Relaxed structures: MoReS2Se2

In MoReS2Se2, every Mo atom was replaced by V or W. Each began in the structure of MoReS2Se2, and the atoms and the lattice relaxed within its symmetry.

MoReS2Se2 (P3m1), unstable to distortion according to a learned potential, relaxed in PBE+D3(BJ) (GPAW):
{"group": "P3m1", "cell": {"a": 3.168, "c": 24.868}, "sites": [["Mo", "1a", 0, 0, 0.6262], ["Mo", "1c", "2/3", "1/3", 0.877], ["Re", "1a", 0, 0, 0.1273], ["Re", "1c", "2/3", "1/3", 0.3761], ["S", "1a", 0, 0, 0.9393], ["S", "1c", "2/3", "1/3", 0.1879], ["S", "1c", "2/3", "1/3", 0.5633], ["S", "1c", "2/3", "1/3", 0.689], ["Se", "1a", 0, 0, 0.3054], ["Se", "1a", 0, 0, 0.4462], ["Se", "1a", 0, 0, 0.8075], ["Se", "1c", "2/3", "1/3", 0.0548]]}

VReS2Se2 (P3m1), spin-polarized, unstable to distortion according to a learned potential, relaxed in PBE+D3(BJ) (GPAW):
{"group": "P3m1", "cell": {"a": 3.177, "c": 23.933}, "sites": [["Re", "1a", 0, 0, 0.1237], ["Re", "1c", "2/3", "1/3", 0.3795], ["S", "1a", 0, 0, 0.9376], ["S", "1c", "2/3", "1/3", 0.1868], ["S", "1c", "2/3", "1/3", 0.5649], ["S", "1c", "2/3", "1/3", 0.6873], ["Se", "1a", 0, 0, 0.3063], ["Se", "1a", 0, 0, 0.4517], ["Se", "1a", 0, 0, 0.8086], ["Se", "1c", "2/3", "1/3", 0.0495], ["V", "1a", 0, 0, 0.6264], ["V", "1c", "2/3", "1/3", 0.8777]]}

WReS2Se2 (P3m1), unstable to distortion according to a learned potential, relaxed in PBE+D3(BJ) (GPAW):
{"group": "P3m1", "cell": {"a": 3.17, "c": 25.01}, "sites": [["Re", "1a", 0, 0, 0.1282], ["Re", "1c", "2/3", "1/3", 0.3754], ["S", "1a", 0, 0, 0.9392], ["S", "1c", "2/3", "1/3", 0.1883], ["S", "1c", "2/3", "1/3", 0.5632], ["S", "1c", "2/3", "1/3", 0.689], ["Se", "1a", 0, 0, 0.3052], ["Se", "1a", 0, 0, 0.4451], ["Se", "1a", 0, 0, 0.8073], ["Se", "1c", "2/3", "1/3", 0.056], ["W", "1a", 0, 0, 0.6262], ["W", "1c", "2/3", "1/3", 0.8769]]}

VReS2Se2 (P3m1), held on the lattice of MoReS2Se2, spin-polarized, relaxed in PBE+D3(BJ) (GPAW):
{"group": "P3m1", "cell": {"a": 3.168, "c": 24.867}, "sites": [["Re", "1a", 0, 0, 0.1232], ["Re", "1c", "2/3", "1/3", 0.3799], ["S", "1a", 0, 0, 0.9368], ["S", "1c", "2/3", "1/3", 0.1842], ["S", "1c", "2/3", "1/3", 0.566], ["S", "1c", "2/3", "1/3", 0.6849], ["Se", "1a", 0, 0, 0.3085], ["Se", "1a", 0, 0, 0.4499], ["Se", "1a", 0, 0, 0.8115], ["Se", "1c", "2/3", "1/3", 0.0508], ["V", "1a", 0, 0, 0.6256], ["V", "1c", "2/3", "1/3", 0.8787]]}
